Crystal record: Cs3KO8 (C2)

Cs3KO8 was derived from RbO2 (C2/c) by replacing 75% of the Rb by Cs in an ordered pattern, then replacing Rb by K.

How was it computed?
We optimised the atoms and lattice with plane-wave PBEsol in our DFT code, keeping the symmetry. For comparison we relaxed it with the machine-learned potential SevenNet-l3i5 and r2SCAN (our DFT code).

Computing times, on virtual CPUs of a shared AMD EPYC server
Method | k-points | One run
PBEsol (our DFT code) | 7×4×7 | 97 s on 1 CPU
OFR2 (VASP) | 7×4×7 | not given
r2SCAN (our DFT code) | 7×4×7 | 94 s on 1 CPU
HSE06 (our DFT code) | 7×4×7 | 5.1 min on 6 CPUs
SevenNet-l3i5 | n/a | under 1 s on 1 CPU
One run is the wall time to compute the 12-atom cell from scratch, at fixed geometry with those k-points, plus any analysis of its bands, orbitals and charges, which differs between methods.

The density of states is a broadened average over interpolated bands, and can be 20% or more from the value at the Fermi level itself. The k-mesh alone can make changes of about 3% in the density of states, so its trend here is hardly resolved.

What does the calculation predict?
Property | Method and value
Formation energy (eV/atom) | PBEsol gives −0.845, SevenNet-l3i5 gives −0.854, r2SCAN gives −0.814
Volume per atom (Å³) | PBEsol gives 20.19, SevenNet-l3i5 gives 23.43, r2SCAN gives 20.79
Bulk modulus (GPa) | SevenNet-l3i5 gives 15
Density of states within 0.4 eV of E_F (states/eV per atom) | PBEsol gives 1.25, r2SCAN gives 1.30
Highest phonon at Γ (cm⁻¹) | PBEsol gives 1188, SevenNet-l3i5 gives 1139, r2SCAN gives 1205

It has no band gap in PBEsol, and the states at the Fermi level are mainly O p.

What is known of its stability?
At 0 K, PBEsol finds almost no stiffness against one strain.

Where are the atoms?
data_Cs3KO8
_symmetry_space_group_name_H-M 'C2'
_symmetry_Int_Tables_number 5
_cell_length_a 15.132
_cell_length_b 4.575
_cell_length_c 7.15
_cell_angle_alpha 90
_cell_angle_beta 101.73
_cell_angle_gamma 90
loop_
_atom_site_label
_atom_site_fract_x
_atom_site_fract_y
_atom_site_fract_z
O1 0.1317 0.0073 0.3617
O2 0.3535 0.0192 0.1757
O3 0.3982 0.2412 0.1191
O4 0.091 0.2275 0.4306
Cs1 0.2425 0.5495 0.2517
Cs2 0 0.2119 0
K1 0 0.6987 0.5